Orthorhombic ZnCu2Ag12 from first principles

ZnCu2Ag12 was derived from AuAg4 (Immm) by replacing Au by Cu, then replacing 33.3% of the Cu by Zn in an ordered pattern.

The geometry is from r2SCAN (our DFT code, 500 eV cutoff) under symmetry constraints. Values from PBEsol (our DFT code) and the machine-learned potential MACE-MPA-0 follow a separate relaxation.

Computing times, on virtual CPUs of a shared AMD EPYC server
Method | k-points | One run
r2SCAN (our DFT code) | 9×9×9 | 3.6 min on 4 CPUs
r2SCAN (GPAW) | 9×9×9 | not given
PBEsol (our DFT code) | 9×9×9 | 3 min on 2 CPUs
r2SCAN+rVV10 (our DFT code) | 9×9×9 | 2.7 min on 4 CPUs
MACE-MPA-0 | n/a | under 1 s on 1 CPU
One run is the wall time to compute the 15-atom cell from scratch, at fixed geometry with those k-points, plus any analysis of its bands, orbitals and charges, which differs between methods.

The density of states is a broadened average over interpolated bands, and can be 20% or more from the value at the Fermi level itself. The k-mesh alone can make changes of about 3% in the density of states, so its trend here is hardly resolved.

Property | r2SCAN | PBEsol | MACE-MPA-0
Formation energy (eV/atom) | 0.043 | 0.029 | 0.032
Volume per atom (Å³) | 16.33 | 15.81 | 17.07
Bulk modulus (GPa) | n/a | n/a | 85
Density of states within 0.4 eV of E_F (states/eV per atom) | 0.27 | 0.27 | n/a

It has no band gap in r2SCAN.

At 0 K, PBEsol finds no imaginary vibration at the zone centre. In r2SCAN it is unstable against its elements.

The crystal is orthorhombic, Immm (No. 71), with a = 3.954 Å, b = 8.596 Å, c = 14.409 Å. Its sites are Ag 8l (0, 0.334, 0.1972), 4i (0, 0, 0.1981), 8l (0, 0.332, 0.4047), 4i (0, 0, 0.4054); Zn 2a (0, 0, 0); Cu 4g (0, 0.337, 0).